Relaxed structures: TaPbSe2

Films of TaPbSe2 with (11-20) faces were cut to different thicknesses. Each has the bulk's composition, and bare surfaces. The in-plane lattice was held at the bulk's, and all atoms relaxed.

TaPbSe2 (P-6m2), relaxed in LDA (GPAW):
{"group": "P-6m2", "cell": {"a": 3.389, "c": 9.263}, "sites": [["Pb", "1e", "2/3", "1/3", 0], ["Se", "2i", "2/3", "1/3", 0.322], ["Ta", "1b", 0, 0, 0.5]]}

The (11-20) surface of TaPbSe2 (P-6m2), 5.1 Å film, relaxed in LDA (GPAW):
12
Lattice="9.2632 0 0 0 5.8698 0 0 0 16.3977" pbc="T T F"
Se 2.947 4.966 6.32
Se 6.316 4.966 6.32
Pb 0 4.664 6.643
Ta 4.632 3.257 6.895
Pb 0 1.761 8.199
Se 2.905 1.858 8.199
Se 6.358 1.858 8.199
Ta 4.632 5.777 8.199
Ta 4.632 3.257 9.503
Pb 0 4.664 9.755
Se 2.947 4.966 10.078
Se 6.316 4.966 10.078

The (11-20) surface of TaPbSe2 (P-6m2), 6.8 Å film, relaxed in LDA (GPAW):
16
Lattice="9.2632 0 0 0 5.8698 0 0 0 18.0966" pbc="T T F"
Se 2.918 4.963 6.409
Se 6.345 4.963 6.409
Pb 0 4.699 6.847
Ta 4.632 3.29 6.928
Pb 0 1.764 8.121
Se 2.928 1.911 8.144
Se 6.335 1.911 8.144
Ta 4.632 5.847 8.244
Ta 4.632 2.912 9.852
Pb 0 4.699 9.976
Se 2.928 4.846 9.953
Se 6.335 4.846 9.953
Ta 4.632 0.356 11.169
Pb 0 1.764 11.25
Se 2.918 2.028 11.688
Se 6.345 2.028 11.688

The (11-20) surface of TaPbSe2 (P-6m2), 8.5 Å film, relaxed in LDA (GPAW):
20
Lattice="9.2632 0 0 0 5.8698 0 0 0 19.7954" pbc="T T F"
Se 2.901 4.987 6.341
Se 6.362 4.987 6.341
Ta 4.632 3.372 6.932
Pb 0 4.616 6.873
Se 2.962 1.931 8.188
Se 6.301 1.931 8.188
Ta 4.632 5.826 8.237
Pb 0 1.707 8.278
Ta 4.632 3.034 9.898
Pb 0 4.66 9.898
Se 2.931 4.949 9.898
Se 6.332 4.949 9.898
Pb 0 1.707 11.517
Se 2.962 1.931 11.607
Se 6.301 1.931 11.607
Ta 4.632 5.826 11.558
Ta 4.632 3.372 12.864
Pb 0 4.616 12.922
Se 2.901 4.987 13.454
Se 6.362 4.987 13.454

The (11-20) surface of TaPbSe2 (P-6m2), 10.2 Å film, relaxed in LDA (GPAW):
24
Lattice="9.2632 0 0 0 5.8698 0 0 0 21.4943" pbc="T T F"
Se 2.898 4.955 6.342
Se 6.365 4.955 6.342
Ta 4.632 3.328 6.895
Pb 0 4.754 6.908
Se 2.96 1.884 8.132
Se 6.303 1.884 8.132
Pb 0 1.831 8.217
Ta 4.632 5.773 8.209
Ta 4.632 2.962 9.846
Pb 0 4.801 10.048
Se 2.978 4.915 9.96
Se 6.286 4.915 9.96
Pb 0 1.866 11.446
Se 2.978 1.98 11.535
Se 6.286 1.98 11.535
Ta 4.632 0.027 11.648
Ta 4.632 2.839 13.285
Pb 0 4.766 13.278
Se 2.96 4.819 13.362
Se 6.303 4.819 13.362
Ta 4.632 0.393 14.599
Pb 0 1.819 14.586
Se 2.898 2.02 15.152
Se 6.365 2.02 15.152
